Relaxed structures: RuCuAl

In RuCuAl, every Ru atom was replaced by Ag or Ir. Each began in the structure of RuCuAl, and the atoms and the lattice relaxed within its symmetry.

RuCuAl (F-43m), relaxed in rev-vdW-DF2 (CP2K):
{"group": "F-43m", "cell": {"a": 5.676}, "sites": [["Al", "4c", 0.25, 0.25, 0.25], ["Cu", "4b", 0, 0, 0.5], ["Ru", "4d", 0.25, 0.25, 0.75]]}

AgCuAl (F-43m), relaxed in PBEsol (VASP):
{"group": "F-43m", "cell": {"a": 5.831}, "sites": [["Ag", "4d", 0.25, 0.25, 0.75], ["Al", "4c", 0.25, 0.25, 0.25], ["Cu", "4b", 0, 0, 0.5]]}

AgCuAl (F-43m), relaxed in LDA (Quantum ESPRESSO):
{"group": "F-43m", "cell": {"a": 5.763}, "sites": [["Ag", "4d", 0.25, 0.25, 0.75], ["Al", "4c", 0.25, 0.25, 0.25], ["Cu", "4b", 0, 0, 0.5]]}

AgCuAl (F-43m), relaxed in rev-vdW-DF2 (CP2K):
{"group": "F-43m", "cell": {"a": 5.925}, "sites": [["Ag", "4c", 0.25, 0.25, 0.25], ["Al", "4d", 0.25, 0.25, 0.75], ["Cu", "4b", 0, 0, 0.5]]}

IrCuAl (F-43m), unstable to distortion according to a learned potential, relaxed in LDA (Quantum ESPRESSO):
{"group": "F-43m", "cell": {"a": 5.583}, "sites": [["Al", "4c", 0.25, 0.25, 0.25], ["Cu", "4b", 0, 0, 0.5], ["Ir", "4d", 0.25, 0.25, 0.75]]}

IrCuAl (F-43m), unstable to distortion according to a learned potential, relaxed in rev-vdW-DF2 (CP2K):
{"group": "F-43m", "cell": {"a": 5.69}, "sites": [["Al", "4d", 0.25, 0.25, 0.75], ["Cu", "4b", 0, 0, 0.5], ["Ir", "4c", 0.25, 0.25, 0.25]]}

AgCuAl (F-43m), held on the lattice of RuCuAl, relaxed in PBEsol (VASP):
{"group": "F-43m", "cell": {"a": 5.61}, "sites": [["Ag", "4d", 0.25, 0.25, 0.75], ["Al", "4c", 0.25, 0.25, 0.25], ["Cu", "4b", 0, 0, 0.5]]}

AgCuAl (F-43m), held on the lattice of RuCuAl, relaxed in LDA (Quantum ESPRESSO):
{"group": "F-43m", "cell": {"a": 5.56}, "sites": [["Ag", "4d", 0.25, 0.25, 0.75], ["Al", "4c", 0.25, 0.25, 0.25], ["Cu", "4b", 0, 0, 0.5]]}

AgCuAl (F-43m), held on the lattice of RuCuAl, relaxed in rev-vdW-DF2 (CP2K):
{"group": "F-43m", "cell": {"a": 5.676}, "sites": [["Ag", "4c", 0.25, 0.25, 0.25], ["Al", "4d", 0.25, 0.25, 0.75], ["Cu", "4b", 0, 0, 0.5]]}
